Relaxed structures: CaAuO2

In CaAuO2, every Ca atom was replaced by Mg, Sr or Ba. Each began in the structure of CaAuO2, and the atoms and the lattice relaxed within its symmetry.

CaAuO2 (C2/m), relaxed in HSE06 (VASP):
{"group": "C2/m", "cell": {"a": 6.844, "b": 9.577, "c": 3.459, "beta": 90.23}, "sites": [["Au", "2c", 0, 0, 0.5], ["Au", "2d", 0, 0.5, 0.5], ["Ca", "4e", 0.25, 0.25, 0], ["O", "4h", 0, 0.2107, 0.5], ["O", "4i", 0.2484, 0, 0.192]]}

MgAuO2 (C2/m), unstable to distortion according to a learned potential, relaxed in PBEsol (Quantum ESPRESSO):
{"group": "C2/m", "cell": {"a": 6.507, "b": 9.098, "c": 3.244, "beta": 90.52}, "sites": [["Au", "2c", 0, 0, 0.5], ["Au", "2d", 0, 0.5, 0.5], ["Mg", "4e", 0.25, 0.25, 0], ["O", "4h", 0, 0.2242, 0.5], ["O", "4i", 0.2487, 0.5, 0.134]]}

MgAuO2 (C2/m), unstable to distortion according to a learned potential, relaxed in r2SCAN (VASP):
{"group": "C2/m", "cell": {"a": 6.527, "b": 9.123, "c": 3.254, "beta": 90.63}, "sites": [["Au", "2c", 0, 0, 0.5], ["Au", "2d", 0, 0.5, 0.5], ["Mg", "4e", 0.25, 0.25, 0], ["O", "4h", 0, 0.2248, 0.5], ["O", "4i", 0.2489, 0.5, 0.1304]]}

SrAuO2 (C2/m), relaxed in PBEsol (Quantum ESPRESSO):
{"group": "C2/m", "cell": {"a": 7.04, "b": 9.773, "c": 3.594, "beta": 90.07}, "sites": [["Au", "2c", 0, 0, 0.5], ["Au", "2d", 0, 0.5, 0.5], ["O", "4h", 0, 0.2067, 0.5], ["O", "4i", 0.2487, 0.5, 0.7746], ["Sr", "4e", 0.25, 0.25, 0]]}

BaAuO2 (C2/m), relaxed in HSE06 (VASP):
{"group": "C2/m", "cell": {"a": 7.312, "b": 10.186, "c": 3.871, "beta": 90.24}, "sites": [["Au", "2c", 0, 0, 0.5], ["Au", "2d", 0, 0.5, 0.5], ["Ba", "4e", 0.25, 0.25, 0], ["O", "4h", 0, 0.1971, 0.5], ["O", "4i", 0.249, 0.5, 0.2752]]}

BaAuO2 (C2/m), relaxed in PBEsol (Quantum ESPRESSO):
{"group": "C2/m", "cell": {"a": 7.289, "b": 10.101, "c": 3.846, "beta": 90.18}, "sites": [["Au", "2c", 0, 0, 0.5], ["Au", "2d", 0, 0.5, 0.5], ["Ba", "4e", 0.25, 0.25, 0], ["O", "4h", 0, 0.1989, 0.5], ["O", "4i", 0.2474, 0.5, 0.2731]]}

BaAuO2 (C2/m), held on the lattice of CaAuO2, relaxed in HSE06 (VASP):
{"group": "C2/m", "cell": {"a": 6.843, "b": 9.577, "c": 3.459, "beta": 90.24}, "sites": [["Au", "2c", 0, 0, 0.5], ["Au", "2d", 0, 0.5, 0.5], ["Ba", "4e", 0.25, 0.25, 0], ["O", "4h", 0, 0.2033, 0.5], ["O", "4i", 0.2493, 0, 0.2202]]}

BaAuO2 (C2/m), held on the lattice of CaAuO2, relaxed in PBEsol (Quantum ESPRESSO):
{"group": "C2/m", "cell": {"a": 6.798, "b": 9.479, "c": 3.417, "beta": 90.16}, "sites": [["Au", "2c", 0, 0, 0.5], ["Au", "2d", 0, 0.5, 0.5], ["Ba", "4e", 0.25, 0.25, 0], ["O", "4h", 0, 0.2048, 0.5], ["O", "4i", 0.2492, 0.5, 0.7841]]}

BaAuO2 (C2/m), held on the lattice of CaAuO2, relaxed in r2SCAN (VASP):
{"group": "C2/m", "cell": {"a": 6.853, "b": 9.56, "c": 3.448, "beta": 90.16}, "sites": [["Au", "2c", 0, 0, 0.5], ["Au", "2d", 0, 0.5, 0.5], ["Ba", "4e", 0.25, 0.25, 0], ["O", "4h", 0, 0.2048, 0.5], ["O", "4i", 0.2496, 0.5, 0.7842]]}
